Relaxed structures: TmAuSn

Films of TmAuSn with (110) faces were cut to different thicknesses. Each has the bulk's composition, and bare surfaces. The in-plane lattice was held at the bulk's, and all atoms relaxed.

The (110) surface of TmAuSn (F-43m), 4.7 Å film, spin-polarized, relaxed in PBEsol:
6
Lattice="6.6658 0 0 0 4.7134 0 0 0 15.3569" pbc="T T F"
Tm 3.3 2.357 6.39
Au 5.081 0 6.63
Sn 6.617 2.357 6.569
Au 1.748 2.357 8.726
Sn 3.284 0 8.788
Tm 6.633 0 8.967

The (110) surface of TmAuSn (F-43m), 4.7 Å film, spin-polarized, relaxed in r2SCAN:
6
Lattice="6.7018 0 0 0 4.7389 0 0 0 15.3569" pbc="T T F"
Tm 3.31 2.369 6.486
Sn 6.68 2.369 6.485
Au 5.089 0 6.58
Au 1.738 2.369 8.777
Sn 3.329 0 8.872
Tm 6.661 0 8.871
